Computed properties of CaLiScIn (F-43m)

This crystal was derived from CaMgScIn (F-43m) by replacing Mg by Li.

Method
Our DFT code relaxed the cell in r2SCAN, with our DFT code's soft PAW datasets, plane waves to 500 eV, Gaussian smearing of 0.1 eV. That geometry also served for RPA@r2SCAN (VASP). A copy was also relaxed with the hybrid HSE06 (our DFT code) and PBEsol (VASP).

Computing times, on virtual CPUs of a shared AMD EPYC server
Method | k-points | One run
r2SCAN (our DFT code) | 8×8×8 | 22 s on 1 CPU
r2SCAN (GPAW) | 8×8×8 | not given
PBEsol (VASP) | 8×8×8 | not given
MS2 (VASP) | 8×8×8 | not given
HSE06 (our DFT code) | 7×7×7 | 41 s on 2 CPUs
RPA@r2SCAN (VASP) | n/a | not given
One run is the wall time to compute the 4-atom cell from scratch, at fixed geometry with those k-points, plus any analysis of its bands, orbitals and charges, which differs between methods. The RPA's time for a cell covers about twenty starts of its program, on the primitive cell and several k-meshes, which count as one run.

The RPA's numerical error is about 5 meV per atom in a crystal with a clear gap and 15 in one without, or at times three times that, so it doesn't resolve smaller differences. The Fermi velocity is from interpolated bands, which at times puts it 10 to 20% too low. HSE06 tends to make a metal's bands too wide and its moments too large, so a GGA is often nearer to measurement. The density of states is a broadened average over interpolated bands, and can be 20% or more from the value at the Fermi level itself.

Structure
{"space_group": "F-43m (No. 216)", "abc_angstrom": [7.343, 7.343, 7.343], "angles": [90, 90, 90], "sites": [["Li", "4c", 0.25, 0.25, 0.25], ["Ca", "4a", 0, 0, 0], ["Sc", "4b", 0, 0, 0.5], ["In", "4d", 0.25, 0.25, 0.75]]}

Properties
Property | r2SCAN | HSE06 | PBEsol | RPA@r2SCAN
Formation energy (eV/atom) | −0.300 | −0.267 | −0.247 | −0.233
Volume per atom (Å³) | 24.74 | 24.80 | 23.96 | n/a
Bulk modulus (GPa) | n/a | 42 | 43 | n/a
Density of states at E_F (states/eV per atom) | 0.64 | 0.54 | 0.73 | n/a
Shear modulus (GPa) | n/a | 30 | 27 | n/a
Debye temperature from elasticity (K) | n/a | 333 | 315 | n/a
Highest phonon at Γ (cm⁻¹) | 280 | 278 | 283 | n/a
Mean Fermi velocity (10⁵ m/s) | 3.4 | 4.1 | 3.0 | n/a

It has no band gap in r2SCAN. It has none in HSE06 either.

Stability
At 0 K, r2SCAN finds no imaginary vibration at the zone centre.